Relaxed structures: AlTaO4

The crystal structure of AlTaO4 was changed from P2/c to Pc or C2/c. The composition was held, and the atoms and the lattice relaxed within each structure's symmetry.

AlTaO4 (Pc), relaxed in PBE (Quantum ESPRESSO):
{"group": "Pc", "cell": {"a": 4.81, "b": 4.797, "c": 5.244, "beta": 96.39}, "sites": [["Al", "2a", 0.2412, 0.2175, 0.6827], ["O", "2a", 0.0736, 0.0562, 0.3692], ["O", "2a", 0.452, 0.4516, 0.9421], ["O", "2a", 0.5715, 0.0509, 0.6017], ["O", "2a", 0.9438, 0.4582, 0.6189], ["Ta", "2a", 0.7178, 0.2795, 0.2854]]}
